Relaxed structures: Hf3Zr2N5

A uniaxial stress strained Hf3Zr2N5 along [010]. Positive strain is tensile. Indices refer to the conventional cell of the ordered crystal (C2/m). On the cubic axes of the simpler crystal in which Zr and Hf aren't told apart, [010] is of the type <110>. The atoms and the rest of the lattice relaxed, so that the only stress is the imposed one.

Hf3Zr2N5 (R-3m), relaxed in PBE (VASP):
{"group": "R-3m", "cell": {"a": 3.224, "c": 39.502}, "sites": [["Hf", "3b", 0, 0, 0.5], ["Hf", "6c", 0, 0, 0.1004], ["N", "3a", 0, 0, 0], ["N", "6c", 0, 0, 0.1997], ["N", "6c", 0, 0, 0.4019], ["Zr", "6c", 0, 0, 0.2999]]}

Hf3Zr2N5 (R-3m), relaxed in rSCAN (VASP):
{"group": "R-3m", "cell": {"a": 3.207, "c": 39.325}, "sites": [["Hf", "3b", 0, 0, 0.5], ["Hf", "6c", 0, 0, 0.1006], ["N", "3a", 0, 0, 0], ["N", "6c", 0, 0, 0.1997], ["N", "6c", 0, 0, 0.4022], ["Zr", "6c", 0, 0, 0.2998]]}

Hf3Zr2N5 (started in R-3m), relaxed in LDA (SIESTA):
{"group": "C2/m", "cell": {"a": 5.508, "b": 3.18, "c": 13.118, "beta": 98.02}, "sites": [["Hf", "2d", 0, 0.5, 0.5], ["Hf", "4i", 0.1003, 0, 0.3016], ["N", "2a", 0, 0, 0], ["N", "4i", 0.0983, 0.5, 0.7946], ["N", "4i", 0.1997, 0, 0.599], ["Zr", "4i", 0.2002, 0.5, 0.1008]]}

Hf3Zr2N5 (R-3m), -3% uniaxial strain along [010], relaxed in PBE (VASP):
{"group": "C2/m", "cell": {"a": 5.619, "b": 3.128, "c": 13.415, "beta": 97.42}, "sites": [["Hf", "2d", 0, 0.5, 0.5], ["Hf", "4i", 0.1005, 0, 0.3014], ["N", "2a", 0, 0, 0], ["N", "4i", 0.0981, 0.5, 0.7944], ["N", "4i", 0.1998, 0, 0.5992], ["Zr", "4i", 0.2005, 0.5, 0.1006]]}

Hf3Zr2N5 (R-3m), -3% uniaxial strain along [010], relaxed in LDA (SIESTA):
{"group": "C2/m", "cell": {"a": 5.544, "b": 3.084, "c": 13.236, "beta": 97.36}, "sites": [["Hf", "2d", 0, 0.5, 0.5], ["Hf", "4i", 0.1006, 0, 0.3017], ["N", "2a", 0, 0, 0], ["N", "4i", 0.0981, 0.5, 0.7945], ["N", "4i", 0.1997, 0, 0.599], ["Zr", "4i", 0.2006, 0.5, 0.1009]]}

Hf3Zr2N5 (R-3m), -1.5% uniaxial strain along [010], relaxed in PBE (VASP):
{"group": "C2/m", "cell": {"a": 5.601, "b": 3.176, "c": 13.355, "beta": 97.72}, "sites": [["Hf", "2d", 0, 0.5, 0.5], ["Hf", "4i", 0.1004, 0, 0.3013], ["N", "2a", 0, 0, 0], ["N", "4i", 0.0981, 0.5, 0.7944], ["N", "4i", 0.1997, 0, 0.5991], ["Zr", "4i", 0.2003, 0.5, 0.1005]]}

Hf3Zr2N5 (R-3m), -1.5% uniaxial strain along [010], relaxed in LDA (SIESTA):
{"group": "C2/m", "cell": {"a": 5.526, "b": 3.132, "c": 13.175, "beta": 97.7}, "sites": [["Hf", "2d", 0, 0.5, 0.5], ["Hf", "4i", 0.1005, 0, 0.3017], ["N", "2a", 0, 0, 0], ["N", "4i", 0.0982, 0.5, 0.7945], ["N", "4i", 0.1997, 0, 0.599], ["Zr", "4i", 0.2005, 0.5, 0.1009]]}

Hf3Zr2N5 (R-3m), +1.5% uniaxial strain along [010], relaxed in PBE (VASP):
{"group": "C2/m", "cell": {"a": 5.565, "b": 3.273, "c": 13.243, "beta": 98.26}, "sites": [["Hf", "2d", 0, 0.5, 0.5], ["Hf", "4i", 0.1003, 0, 0.3013], ["N", "2a", 0, 0, 0], ["N", "4i", 0.0982, 0.5, 0.7944], ["N", "4i", 0.1997, 0, 0.5991], ["Zr", "4i", 0.2, 0.5, 0.1003]]}

Hf3Zr2N5 (R-3m), +1.5% uniaxial strain along [010], relaxed in LDA (SIESTA):
{"group": "C2/m", "cell": {"a": 5.49, "b": 3.228, "c": 13.064, "beta": 98.31}, "sites": [["Hf", "2d", 0, 0.5, 0.5], ["Hf", "4i", 0.1005, 0, 0.3017], ["N", "2a", 0, 0, 0], ["N", "4i", 0.0983, 0.5, 0.7946], ["N", "4i", 0.1997, 0, 0.599], ["Zr", "4i", 0.2002, 0.5, 0.1008]]}

Hf3Zr2N5 (R-3m), +3% uniaxial strain along [010], relaxed in PBE (VASP):
{"group": "C2/m", "cell": {"a": 5.548, "b": 3.321, "c": 13.191, "beta": 98.51}, "sites": [["Hf", "2d", 0, 0.5, 0.5], ["Hf", "4i", 0.1001, 0, 0.3013], ["N", "2a", 0, 0, 0], ["N", "4i", 0.0984, 0.5, 0.7945], ["N", "4i", 0.1997, 0, 0.5991], ["Zr", "4i", 0.1999, 0.5, 0.1003]]}

Hf3Zr2N5 (R-3m), +3% uniaxial strain along [010], relaxed in rSCAN (VASP):
{"group": "C2/m", "cell": {"a": 5.52, "b": 3.305, "c": 13.133, "beta": 98.49}, "sites": [["Hf", "2d", 0, 0.5, 0.5], ["Hf", "4i", 0.1002, 0, 0.3017], ["N", "2a", 0, 0, 0], ["N", "4i", 0.0982, 0.5, 0.7936], ["N", "4i", 0.1997, 0, 0.599], ["Zr", "4i", 0.1998, 0.5, 0.1005]]}

Hf3Zr2N5 (R-3m), +3% uniaxial strain along [010], relaxed in LDA (SIESTA):
{"group": "C2/m", "cell": {"a": 5.472, "b": 3.275, "c": 13.009, "beta": 98.58}, "sites": [["Hf", "2d", 0, 0.5, 0.5], ["Hf", "4i", 0.1004, 0, 0.3016], ["N", "2a", 0, 0, 0], ["N", "4i", 0.0983, 0.5, 0.7946], ["N", "4i", 0.1996, 0, 0.599], ["Zr", "4i", 0.2002, 0.5, 0.1008]]}

Hf3Zr2N5 (R-3m), +3% uniaxial strain along [010], other dimensions held, relaxed in PBE (VASP):
{"group": "C2/m", "cell": {"a": 5.582, "b": 3.321, "c": 13.297, "beta": 98.0}, "sites": [["Hf", "2d", 0, 0.5, 0.5], ["Hf", "4i", 0.1003, 0, 0.3013], ["N", "2a", 0, 0, 0], ["N", "4i", 0.0981, 0.5, 0.7942], ["N", "4i", 0.1997, 0, 0.5991], ["Zr", "4i", 0.1999, 0.5, 0.1003]]}

Hf3Zr2N5 (R-3m), +3% uniaxial strain along [010], other dimensions held, relaxed in LDA (SIESTA):
{"group": "C2/m", "cell": {"a": 5.507, "b": 3.275, "c": 13.119, "beta": 98.01}, "sites": [["Hf", "2d", 0, 0.5, 0.5], ["Hf", "4i", 0.1003, 0, 0.3017], ["N", "2a", 0, 0, 0], ["N", "4i", 0.0982, 0.5, 0.7944], ["N", "4i", 0.1997, 0, 0.599], ["Zr", "4i", 0.2001, 0.5, 0.1008]]}
